Relaxed structures: SnPtS2Te2

The amount of Br in SnPtS2Te2 was varied, by putting it in place of one Te atom in cells of 24 and 12 atoms. In each cell the atoms and the lattice relaxed.

SnPtS2Te2 (P2/m), relaxed in optB88-vdW (CP2K):
{"group": "P2/m", "cell": {"a": 6.008, "b": 3.962, "c": 6.723, "beta": 96.42}, "sites": [["Pt", "1a", 0, 0, 0], ["S", "2m", 0.2156, 0, 0.7159], ["Sn", "1f", 0, 0.5, 0.5], ["Te", "2n", 0.2764, 0.5, 0.169]]}

Br substituting for Te in SnPtS2Te2 (P2/m), 12.5% Br, relaxed in rev-vdW-DF2 (Quantum ESPRESSO):
24
Lattice="-5.479 0 6.3545 6.1226 0 6.9287 -5.8008 7.8006 -0.2871" pbc="T T T"
Pt -5.801 7.785 -0.266
Te -1.661 1.95 0.918
S -4.366 3.938 1.634
S 1.339 0.042 2.024
Sn -5.616 5.855 3.059
Sn 0.005 1.95 3.299
S -6.884 7.799 4.415
S -1.084 3.902 4.703
Br 1.897 1.95 5.349
Te -3.872 5.879 5.349
Te -3.871 1.95 5.4
Pt -5.479 3.916 6.375
Pt -5.493 7.775 6.374
Pt 0.308 3.926 6.661
Te -7.073 5.876 7.4
Te -1.234 1.95 7.725
Te -1.272 5.825 7.687
S -4.044 7.762 8.275
S -4.14 3.858 8.378
Sn -5.295 5.845 9.701
Sn 0.552 1.95 9.967
S -6.489 7.796 11.017
S -0.688 3.905 11.304
Te -3.55 5.821 11.99

Br substituting for Te in SnPtS2Te2 (P2/m), 12.5% Br, relaxed in optB88-vdW (CP2K):
24
Lattice="-5.6113 0 6.3445 6.4189 0 7.0458 -6.0151 7.8681 -0.3507" pbc="T T T"
Te -1.682 1.967 0.961
S -4.565 3.958 1.58
S 1.382 0.038 2.003
Sn -5.781 5.904 3.024
Sn 0.058 1.967 3.31
S -6.997 3.951 4.374
S -1.012 0.006 4.757
S -1.012 3.928 4.757
Te -4.013 1.967 5.339
Te -3.989 5.92 5.315
Br 2.014 1.967 5.442
Pt -5.617 3.947 6.359
Pt -5.616 7.845 6.365
Pt 0.399 3.957 6.716
Pt 0.398 7.855 6.71
Te -7.203 5.928 7.41
Te -1.172 1.967 7.781
Te -1.188 5.874 7.76
S -4.229 3.897 8.348
S -4.162 7.844 8.275
Sn -5.377 5.899 9.719
Sn 0.635 1.967 10.046
S -6.593 7.851 11.069
Te -3.585 5.882 12.01

Br substituting for Te in SnPtS2Te2 (P2/m), 25% Br, relaxed in rev-vdW-DF2 (Quantum ESPRESSO) (doubtful):
12
Lattice="-5.8896 -3.8531 -0.2745 5.8896 -3.8531 0.2745 0.314 3.8531 6.6212" pbc="T T T"
Pt -0.034 -3.903 0.046
Pt 5.855 -3.803 0.32
Te -1.678 -5.78 1.042
Te -1.599 -1.927 1.056
S 1.388 -3.862 1.956
S 1.388 0.009 1.956
Sn 0.164 -1.927 3.323
Sn 0.137 1.927 3.346
S -1.041 -3.886 4.679
S -1.041 0.033 4.679
Br -3.875 -1.927 5.082
Te 1.907 -1.927 5.621

Br substituting for Te in SnPtS2Te2 (P2/m), 25% Br, relaxed in optB88-vdW (CP2K):
12
Lattice="-6.0199 -3.9095 -0.331 6.0199 -3.9095 0.331 0.3815 3.9095 6.6839" pbc="T T T"
Pt -0.025 -7.773 0.041
Pt -0.025 -3.956 0.041
Te -1.678 -5.864 1.035
Te -1.6 -1.955 1.073
S 1.414 -3.917 1.96
S 1.414 0.007 1.96
Sn 0.199 -1.955 3.35
Sn 6.171 -1.955 3.699
S -1.001 -3.935 4.743
S -1.001 0.026 4.743
Br 2.078 1.955 5.451
Te 1.982 -1.955 5.655
